Relaxed structures: Cs2MgCdBr6

In Cs2MgCdBr6, every Mg atom was replaced by Ca or Sr. Each began in the structure of Cs2MgCdBr6, and the atoms and the lattice relaxed within its symmetry.

Cs2MgCdBr6 (Fm-3m), relaxed in PBEsol (VASP):
{"group": "Fm-3m", "cell": {"a": 10.82}, "sites": [["Br", "24e", 0, 0, 0.246], ["Cd", "4b", 0, 0, 0.5], ["Cs", "8c", 0.25, 0.25, 0.25], ["Mg", "4a", 0, 0, 0]]}

Cs2MgCdBr6 (Fm-3m), relaxed in r2SCAN (VASP):
{"group": "Fm-3m", "cell": {"a": 10.926}, "sites": [["Br", "24e", 0, 0, 0.2455], ["Cd", "4b", 0, 0, 0.5], ["Cs", "8c", 0.25, 0.25, 0.25], ["Mg", "4a", 0, 0, 0]]}

Cs2MgCdBr6 (Fm-3m), relaxed in mBEEF (VASP):
{"group": "Fm-3m", "cell": {"a": 11.039}, "sites": [["Br", "24e", 0, 0, 0.2448], ["Cd", "4b", 0, 0, 0.5], ["Cs", "8c", 0.25, 0.25, 0.25], ["Mg", "4a", 0, 0, 0]]}

Cs2CaCdBr6 (Fm-3m), relaxed in PBEsol (VASP):
{"group": "Fm-3m", "cell": {"a": 11.126}, "sites": [["Br", "24e", 0, 0, 0.2539], ["Ca", "4a", 0, 0, 0], ["Cd", "4b", 0, 0, 0.5], ["Cs", "8c", 0.25, 0.25, 0.25]]}

Cs2CaCdBr6 (Fm-3m), relaxed in r2SCAN (VASP):
{"group": "Fm-3m", "cell": {"a": 11.255}, "sites": [["Br", "24e", 0, 0, 0.254], ["Ca", "4a", 0, 0, 0], ["Cd", "4b", 0, 0, 0.5], ["Cs", "8c", 0.25, 0.25, 0.25]]}

Cs2CaCdBr6 (Fm-3m), relaxed in mBEEF (VASP):
{"group": "Fm-3m", "cell": {"a": 11.392}, "sites": [["Br", "24e", 0, 0, 0.2542], ["Ca", "4a", 0, 0, 0], ["Cd", "4b", 0, 0, 0.5], ["Cs", "8c", 0.25, 0.25, 0.25]]}

Cs2SrCdBr6 (Fm-3m), unstable to distortion according to a learned potential, relaxed in PBEsol (VASP):
{"group": "Fm-3m", "cell": {"a": 11.367}, "sites": [["Br", "24e", 0, 0, 0.2594], ["Cd", "4b", 0, 0, 0.5], ["Cs", "8c", 0.25, 0.25, 0.25], ["Sr", "4a", 0, 0, 0]]}

Cs2SrCdBr6 (Fm-3m), unstable to distortion according to a learned potential, relaxed in r2SCAN (VASP):
{"group": "Fm-3m", "cell": {"a": 11.494}, "sites": [["Br", "24e", 0, 0, 0.2595], ["Cd", "4b", 0, 0, 0.5], ["Cs", "8c", 0.25, 0.25, 0.25], ["Sr", "4a", 0, 0, 0]]}

Cs2SrCdBr6 (Fm-3m), unstable to distortion according to a learned potential, relaxed in mBEEF (VASP):
{"group": "Fm-3m", "cell": {"a": 11.604}, "sites": [["Br", "24e", 0, 0, 0.2594], ["Cd", "4b", 0, 0, 0.5], ["Cs", "8c", 0.25, 0.25, 0.25], ["Sr", "4a", 0, 0, 0]]}
